Orthorhombic VMo2Mn3C4 from first principles

The starting structure is that of Mo3Mn3B4 (Amm2), with the Mo on one of its sites replaced by V, and B replaced by C.

Method
VASP relaxed the atoms and the lattice in PBE, with PBE PAW potentials (C, V_pv, Mn_pv, Mo_pv), a 520 eV cutoff, Gaussian smearing of 0.1 eV and 8×5×3 k-points along the computed cell's own vectors. The spins are collinear and spin–orbit coupling is left out, so no moment has an orbital part. An atom's moment is the part within a sphere round it, so the atoms' moments needn't add up to the cell's. In a test, such moments on V to Ni lay typically 0.2 to 0.4 μB from measured ordered moments. In a test, a search of spin orders like the one below ended with antiparallel spins for three in four known antiferromagnets, and with parallel ones for seven in eight ferromagnets.

Computing times, on virtual CPUs of a shared server
Method | k-points | Work | Runs | Total CPU time
PBE (VASP) | 8×5×3 | 1 cell of 20 atoms, relaxed | 15 | 4.6 h
A total includes any relaxation, mostly from another method's geometry, and further runs for band edges, spin states, other properties or references, whose cells and meshes can differ.

The atoms moved far, or the cell changed much in shape, as it relaxed. So its bonds may not be those of the starting structure. The PBE formation energy is against the pure elements, each relaxed by the same method, and has no fitted corrections. In a test on known compounds, such values lay typically 0.05 eV per atom from measured enthalpies, and over 0.18 in one case of ten.

Structure
The crystal is orthorhombic (Amm2). Its 20-atom cell in extended XYZ format, in Å:
20
Lattice="3.4929 0 0 0 3.6423 3.6619 0 -7.2845 7.3238" pbc="T T T"
C 0 0 0.849
C 0 0 6.512
C 0 0.788 3.654
C 0 -0.788 3.654
C 0 -3.642 4.511
C 0 -3.642 10.174
C 0 -2.854 7.316
C 0 -4.43 7.316
V 1.746 0 2.364
V 1.746 -3.642 6.026
Mn 0 -1.799 5.49
Mn 0 1.799 5.49
Mn 1.746 0 4.956
Mn 0 -5.441 9.152
Mn 0 -1.844 9.152
Mn 1.746 -3.642 8.618
Mo 1.746 -2.325 3.655
Mo 1.746 2.325 3.655
Mo 1.746 -5.968 7.317
Mo 1.746 -1.317 7.317

Spin moments in μB, in the same order of atoms:
PBE: 0.00 0.00 0.00 0.00 0.00 0.00 0.00 0.00 −0.18 0.18 −0.23 −0.06 2.01 0.23 0.06 −2.01 −0.11 0.03 0.11 −0.03

Results
Property | Method and value
Net spin moment of the 20-atom cell | PBE gives 0.00 μB
Formation energy | PBE gives 0.156 eV/atom
Volume | PBE gives 9.32 Å³ per atom

In PBE the state given has antiparallel spins that cancel, and no gap or one of under 0.1 eV. Its spins started with sizes of 4 μB on some of the Mn. The cell was doubled to hold this order. The crystal was first relaxed from a start with parallel spins, and two other patterns of signs were then tried at that geometry. The lower lay 2 meV per atom of Mn below the first state, so it was relaxed in its turn and is the one given. The first had antiparallel spins that don't cancel, with a net moment of 2.78 μB for this cell. So small a difference leaves the true order open. The relaxation kept the symmetry of the atoms and their starting spins. Any distortions of under 0.02 Å were then averaged out.

As the formation energy is positive, the crystal is unstable against its elements in this method.